Relaxed structures: Sr4CaCl10

One point defect at a time was put into Sr4CaCl10: Ca-on-Sr antisite (site 2 of 2); Ca interstitial. The perfect cell has 30 atoms. Its lattice was held, and the atoms relaxed.

Sr4CaCl10 (Immm), relaxed in PBEsol (VASP):
{"group": "Immm", "cell": {"a": 4.857, "b": 6.862, "c": 24.198}, "sites": [["Ca", "2c", 0, 0, 0.5], ["Cl", "4g", 0, 0.2607, 0], ["Cl", "8l", 0, 0.2462, 0.4034], ["Cl", "8l", 0, 0.2488, 0.1993], ["Sr", "4i", 0, 0, 0.0979], ["Sr", "4i", 0, 0, 0.3012]]}

A neutral Ca-on-Sr antisite (site 2 of 2) in Sr4CaCl10 (Immm), 30-atom cell, relaxed in PBEsol (VASP):
30
Lattice="4.8572 6.8623 0 4.8572 -6.8623 0 -2.4286 -3.4312 -12.0988" pbc="T T T"
Cl 2.435 -8.51 -12.092
Cl 2.435 -5.215 -12.089
Cl 2.422 -1.647 -12.089
Ca 0 0 -12.071
Cl 2.422 1.648 -12.092
Cl 0 -5.167 -9.747
Cl 4.857 -5.205 -9.699
Sr 2.429 -3.431 -9.703
Cl 0 -1.658 -9.699
Cl 4.857 -1.696 -9.747
Sr 2.429 3.431 -9.707
Cl 2.486 -5.176 -7.277
Cl 2.372 -1.687 -7.277
Cl 7.343 -1.687 -7.276
Ca 0 0 -7.29
Sr 4.857 0 -7.29
Cl 2.371 1.687 -7.276
Cl 4.856 -5.186 -4.88
Cl 0.002 -1.676 -4.88
Sr 2.429 -3.431 -4.835
Cl 4.856 -1.714 -4.84
Cl 4.859 1.714 -4.84
Sr 2.429 3.431 -4.832
Sr 0 0 -2.394
Sr 4.857 0 -2.373
Cl 2.426 -1.747 -2.345
Cl 7.288 -1.745 -2.348
Cl 2.426 1.745 -2.348
Cl 7.288 1.747 -2.345
Ca 2.429 -3.431 0.001

A neutral Ca interstitial in Sr4CaCl10 (Immm), 30-atom cell, spin-polarized, relaxed in PBEsol (VASP):
{"group": "C2", "cell": {"a": 8.407, "b": 24.198, "c": 8.407, "beta": 109.42}, "sites": [["Ca", "2b", 0, 0.1454, 0.5], ["Ca", "4c", 0.2431, 0.7468, 0.2428], ["Cl", "4c", 0.1182, 0.2404, 0.3804], ["Cl", "4c", 0.1195, 0.7442, 0.8812], ["Cl", "4c", 0.1206, 0.1452, 0.8597], ["Cl", "4c", 0.1213, 0.0473, 0.3786], ["Cl", "4c", 0.1242, 0.4412, 0.3758], ["Cl", "4c", 0.1251, 0.9407, 0.8749], ["Cl", "4c", 0.1253, 0.8402, 0.3743], ["Cl", "4c", 0.127, 0.5415, 0.8731], ["Cl", "4c", 0.1271, 0.3411, 0.8737], ["Cl", "4c", 0.1404, 0.6454, 0.3797], ["Sr", "4c", 0.2364, 0.6449, 0.7638], ["Sr", "4c", 0.2425, 0.5392, 0.2424], ["Sr", "4c", 0.2464, 0.9419, 0.2526], ["Sr", "4c", 0.2469, 0.3398, 0.2519]]}
